Relaxed structures: Ti2GaAl

A uniaxial stress strained Ti2GaAl along [110]. Positive strain is tensile. The atoms and the rest of the lattice relaxed, so that the only stress is the imposed one.

Ti2GaAl (P4/mmm), +1.5% uniaxial strain along [110], relaxed in PBE (Quantum ESPRESSO):
{"group": "Cmmm", "cell": {"a": 3.974, "b": 4.051, "c": 7.984}, "sites": [["Al", "2d", 0, 0, 0.5], ["Ga", "2a", 0, 0, 0], ["Ti", "4l", 0, 0.5, 0.2458]]}

Ti2GaAl (P4/mmm), +3% uniaxial strain along [110], relaxed in PBE (Quantum ESPRESSO):
{"group": "Cmmm", "cell": {"a": 3.957, "b": 4.111, "c": 7.95}, "sites": [["Al", "2d", 0, 0, 0.5], ["Ga", "2a", 0, 0, 0], ["Ti", "4l", 0, 0.5, 0.2457]]}

Ti2GaAl (P4/mmm), +4.5% uniaxial strain along [110], relaxed in PBE (Quantum ESPRESSO):
{"group": "Cmmm", "cell": {"a": 3.942, "b": 4.171, "c": 7.913}, "sites": [["Al", "2d", 0, 0, 0.5], ["Ga", "2a", 0, 0, 0], ["Ti", "4l", 0, 0.5, 0.2455]]}

Ti2GaAl (P4/mmm), +4.5% uniaxial strain along [110], other dimensions held, relaxed in PBE (Quantum ESPRESSO):
{"group": "Cmmm", "cell": {"a": 3.991, "b": 4.171, "c": 8.02}, "sites": [["Al", "2d", 0, 0, 0.5], ["Ga", "2a", 0, 0, 0], ["Ti", "4l", 0, 0.5, 0.2453]]}
